Relaxed structures: LaBiO2I2

In a sheet of LaBiO2I2, one Bi atom in 4 was replaced by As, Cd or Sn. All runs used one cell of 24 atoms, in which the atoms and the in-plane lattice relaxed.

A sheet of LaBiO2I2, relaxed in PBE:
24
Lattice="8.2151 0 0 0 8.2151 0 0 0 19.2098" pbc="T T F"
I 0 0 6.488
I 4.108 0 6.488
I 0 4.108 6.488
I 4.108 4.108 6.488
La 2.054 2.054 8.428
La 6.161 2.054 8.428
La 2.054 6.161 8.428
La 6.161 6.161 8.428
O 2.054 0 9.635
O 6.161 0 9.635
O 0 2.054 9.635
O 4.108 2.054 9.635
O 2.054 4.108 9.635
O 6.161 4.108 9.635
O 0 6.161 9.635
O 4.108 6.161 9.635
Bi 0 0 10.847
Bi 4.108 0 10.847
Bi 0 4.108 10.847
Bi 4.108 4.108 10.847
I 2.054 2.054 12.708
I 6.161 2.054 12.708
I 2.054 6.161 12.708
I 6.161 6.161 12.708

As substituting for Bi in a sheet of LaBiO2I2, 1 in 4, relaxed in PBE:
24
Lattice="8.3432 0.0634 0 0.0634 8.3432 0 0 0 19.2098" pbc="T T F"
I 0.013 0.014 6.538
I 4.192 4.194 6.511
I 8.362 4.29 6.515
I 4.288 8.363 6.515
La 6.219 6.22 8.38
La 2.087 2.088 8.463
La 6.28 2.125 8.469
La 2.124 6.281 8.469
O 8.348 2.29 9.535
O 2.289 8.35 9.535
O 4.213 2.167 9.617
O 2.166 4.215 9.617
O 6.311 4.236 9.618
O 4.234 6.313 9.618
O 8.317 6.457 9.691
O 6.456 8.318 9.691
As 7.915 7.916 10.693
Bi 4.085 4.086 10.817
Bi 8.241 3.958 10.882
Bi 3.957 8.242 10.882
I 2.228 2.229 12.668
I 6.378 2.377 12.739
I 2.376 6.38 12.739
I 6.544 6.545 12.688

Sn substituting for Bi in a sheet of LaBiO2I2, 1 in 4, relaxed in PBE:
24
Lattice="8.1903 0 0 0 8.1903 0 0 0 19.2098" pbc="T T F"
I 0 0 6.472
I 4.095 0 6.49
I 0 4.095 6.49
I 4.095 4.095 6.489
La 2.043 2.043 8.43
La 6.147 2.043 8.43
La 2.043 6.147 8.43
La 6.147 6.147 8.43
O 4.095 2.034 9.635
O 2.034 4.095 9.635
O 6.156 4.095 9.635
O 4.095 6.156 9.635
O 2.013 0 9.655
O 6.177 0 9.655
O 0 2.013 9.655
O 0 6.177 9.655
Sn 0 0 10.747
Bi 4.095 0 10.85
Bi 0 4.095 10.85
Bi 4.095 4.095 10.865
I 2.065 2.065 12.708
I 6.125 2.065 12.708
I 2.065 6.125 12.708
I 6.125 6.125 12.708
